Nb3Ni20B6 (Fm-3m)

The starting structure is Materials Project mp-1210153.

VASP relaxed the atoms and the lattice in PBE, with PBE PAW potentials (B, Ni_pv, Nb_pv), a 520 eV cutoff, Gaussian smearing of 0.1 eV and 4×4×4 k-points along the computed cell's own vectors. The spins are collinear and spin–orbit coupling is left out, so no moment has an orbital part. An atom's moment is the part within a sphere round it, so the atoms' moments needn't add up to the cell's.

Computing times, on virtual CPUs of a shared server
Method | k-points | Work | Runs | Total CPU time
PBE (VASP) | 4×4×4 | 1 cell of 29 atoms, relaxed | 2 | 56 min
A total includes any relaxation, mostly from another method's geometry, and further runs for band edges, spin states, other properties or references, whose cells and meshes can differ.

The PBE formation energy is against the pure elements, each relaxed by the same method, and has no fitted corrections. In a test on known compounds, such values lay typically 0.05 eV per atom from measured enthalpies, and over 0.18 in one case of ten. It doesn't show whether the crystal is stable against other compounds.

The crystal is cubic, Fm-3m (No. 225), with a = 10.589 Å. These and the sites are of the conventional cell, and the computed one has 29 atoms.

Element | Site | Position | Spin moment in PBE (μB)
B | 24e | 0, 0, 0.2668 | 0.00
Ni | 32f | 0.1153, 0.1153, 0.3847 | 0.00
Ni | 48h | 0, 0.1718, 0.1718 | 0.00
Nb | 8c | 1/4, 1/4, 1/4 | 0.00
Nb | 4a | 0, 0, 0 | 0.00

Net spin moment of the 29-atom cell: PBE gives 0.00 μB
Formation energy: PBE gives −0.351 eV/atom
Volume: PBE gives 10.23 Å³ per atom

In PBE the state given has no atom with a moment of 0.1 μB or more, and no gap or one of under 0.1 eV. Its spins started with sizes of 1.5 μB on Ni. The crystal was relaxed from a start with parallel spins. No antiparallel start was tried, and one might keep its moments. The relaxation kept the symmetry of the atoms and their starting spins. Any distortions of under 0.02 Å were then averaged out.